Crystal record: CoTiNi2Ge4 (Pm)

This crystal was built from CoPdNi2Ge4 (Pm; itself made from NiGe by substitution) by replacing Pd by Ti.

We optimised the atoms and lattice with plane-wave PBEsol in GPAW, keeping the symmetry. For comparison we relaxed it with the machine-learned potential PET-OMat-S.

Computing times, on virtual CPUs of a shared server
Method | k-points | One run
PBEsol (GPAW) | 6×10×6 | 2.2 min on 8 CPUs
PET-OMat-S | n/a | under 1 s on 1 CPU
One run is the wall time to compute the 8-atom cell from scratch, at fixed geometry with those k-points, plus any analysis of its bands, orbitals and charges, which differs between methods.

The density of states is a broadened average over interpolated bands, and can be 20% or more from the value at the Fermi level itself. The properties listed below are for a state with no moment on Co or Ni.

The crystal is monoclinic (Pm). Its primitive cell in JSON:
{"lattice_angstrom": [[5.4539, 0.0, 0.0401], [0.0, 3.5853, 0.0], [0.0431, 0.0, 5.7493]], "species": ["Co", "Ni", "Ni", "Ge", "Ge", "Ge", "Ge", "Ti"], "fractional": [[0.4953, 0.0, 0.6947], [0.4829, 0.5, 0.3138], [0.9959, 0.5, 0.1806], [0.6745, 0.0, 0.1052], [0.3464, 0.5, 0.9174], [0.1943, 0.0, 0.3889], [0.786, 0.5, 0.5872], [0.0247, 0.0, 0.8121]]}

At 0 K, PET-OMat-S finds no imaginary vibration in a supercell of 64 atoms.

Property | Method and value
Formation energy (eV/atom) | PBEsol gives −0.308, PET-OMat-S gives −0.238
Volume per atom (Å³) | PBEsol gives 14.05, PET-OMat-S gives 14.56
Bulk modulus (GPa) | PET-OMat-S gives 117
Density of states at E_F (states/eV per atom) | PBEsol gives 0.57

It has no band gap in PBEsol, and the states at the Fermi level are mainly Ni d, Ti d and Co d.